Relaxed structures: ZrTiS4

In ZrTiS4, every Ti atom was replaced by Mo or Sn. Each began in the structure of ZrTiS4, and the atoms and the lattice relaxed within its symmetry.

ZrTiS4 (C2/m), relaxed in rev-vdW-DF2 (VASP):
{"group": "C2/m", "cell": {"a": 12.972, "b": 3.529, "c": 6.114, "beta": 117.91}, "sites": [["S", "4i", 0.124, 0, 0.777], ["S", "4i", 0.1274, 0.5, 0.3067], ["Ti", "2d", 0, 0.5, 0.5], ["Zr", "2a", 0, 0, 0]]}

ZrTiS4 (C2/m), relaxed in LDA (SIESTA):
{"group": "C2/m", "cell": {"a": 12.577, "b": 3.47, "c": 6.014, "beta": 118.36}, "sites": [["S", "4i", 0.1284, 0, 0.7815], ["S", "4i", 0.1319, 0.5, 0.3114], ["Ti", "2d", 0, 0.5, 0.5], ["Zr", "2a", 0, 0, 0]]}

ZrMoS4 (C2/m), unstable to distortion according to a learned potential, relaxed in rev-vdW-DF2 (VASP):
{"group": "C2/m", "cell": {"a": 12.966, "b": 3.404, "c": 5.919, "beta": 116.35}, "sites": [["Mo", "2d", 0, 0.5, 0.5], ["S", "4i", 0.1302, 0, 0.7811], ["S", "4i", 0.1335, 0.5, 0.3086], ["Zr", "2a", 0, 0, 0]]}

ZrMoS4 (C2/m), unstable to distortion according to a learned potential, relaxed in LDA (SIESTA):
{"group": "C2/m", "cell": {"a": 12.559, "b": 3.353, "c": 5.828, "beta": 116.75}, "sites": [["Mo", "2d", 0, 0.5, 0.5], ["S", "4i", 0.1345, 0, 0.7853], ["S", "4i", 0.1379, 0.5, 0.3125], ["Zr", "2a", 0, 0, 0]]}

ZrSnS4 (C2/m), relaxed in r2SCAN+D3(BJ) (VASP):
{"group": "C2/m", "cell": {"a": 13.327, "b": 3.654, "c": 6.41, "beta": 117.54}, "sites": [["S", "4i", 0.123, 0.5, 0.9558], ["S", "4i", 0.1232, 0, 0.4579], ["Sn", "2d", 0, 0.5, 0.5], ["Zr", "2a", 0, 0, 0]]}

ZrSnS4 (C2/m), relaxed in LDA (SIESTA):
{"group": "C2/m", "cell": {"a": 12.714, "b": 3.62, "c": 6.378, "beta": 118.59}, "sites": [["S", "4i", 0.131, 0.5, 0.9673], ["S", "4i", 0.1324, 0, 0.4594], ["Sn", "2d", 0, 0.5, 0.5], ["Zr", "2a", 0, 0, 0]]}

ZrSnS4 (C2/m), held on the lattice of ZrTiS4, relaxed in r2SCAN+D3(BJ) (VASP):
{"group": "C2/m", "cell": {"a": 13.039, "b": 3.544, "c": 6.139, "beta": 117.9}, "sites": [["S", "4i", 0.1304, 0, 0.7905], ["S", "4i", 0.1305, 0.5, 0.2919], ["Sn", "2d", 0, 0.5, 0.5], ["Zr", "2a", 0, 0, 0]]}

ZrSnS4 (C2/m), held on the lattice of ZrTiS4, relaxed in rev-vdW-DF2 (VASP):
{"group": "C2/m", "cell": {"a": 12.97, "b": 3.53, "c": 6.113, "beta": 117.91}, "sites": [["S", "4i", 0.1336, 0.5, 0.2923], ["S", "4i", 0.134, 0, 0.7961], ["Sn", "2d", 0, 0.5, 0.5], ["Zr", "2a", 0, 0, 0]]}

ZrSnS4 (C2/m), held on the lattice of ZrTiS4, relaxed in LDA (SIESTA):
{"group": "C2/m", "cell": {"a": 12.577, "b": 3.471, "c": 6.012, "beta": 118.36}, "sites": [["S", "4i", 0.1388, 0.5, 0.2961], ["S", "4i", 0.14, 0, 0.8057], ["Sn", "2d", 0, 0.5, 0.5], ["Zr", "2a", 0, 0, 0]]}
